Relaxed structures: Au2HgSn

In Au2HgSn at 0.5 GPa, every Sn atom was replaced by Si, In or Pb. Each began in the structure of Au2HgSn, and the atoms and the lattice relaxed at 0.5 GPa within its symmetry.

Au2HgSi (P-6m2), at 0.5 GPa, relaxed in LDA (VASP):
{"group": "P-6m2", "cell": {"a": 3.754, "c": 18.606}, "sites": [["Au", "2i", "2/3", "1/3", 0.091], ["Au", "2i", "2/3", "1/3", 0.2765], ["Au", "2i", "2/3", "1/3", 0.4254], ["Hg", "1a", 0, 0, 0], ["Hg", "2h", "1/3", "2/3", 0.1821], ["Si", "1d", "1/3", "2/3", 0.5], ["Si", "2g", 0, 0, 0.3464]]}

Au2HgIn (P-6m2), at 0.5 GPa, relaxed in LDA (VASP):
{"group": "P-6m2", "cell": {"a": 4.294, "c": 16.069}, "sites": [["Au", "2i", "2/3", "1/3", 0.0834], ["Au", "2i", "2/3", "1/3", 0.2507], ["Au", "2i", "2/3", "1/3", 0.4169], ["Hg", "1a", 0, 0, 0], ["Hg", "2h", "1/3", "2/3", 0.1674], ["In", "1d", "1/3", "2/3", 0.5], ["In", "2g", 0, 0, 0.3338]]}

Au2HgPb (P-6m2), at 0.5 GPa, relaxed in LDA (VASP) (doubtful):
{"group": "P-6m2", "cell": {"a": 4.355, "c": 16.574}, "sites": [["Au", "2i", "2/3", "1/3", 0.0805], ["Au", "2i", "2/3", "1/3", 0.2424], ["Au", "2i", "2/3", "1/3", 0.4131], ["Hg", "1a", 0, 0, 0], ["Hg", "2h", "1/3", "2/3", 0.1608], ["Pb", "1d", "1/3", "2/3", 0.5], ["Pb", "2g", 0, 0, 0.3278]]}
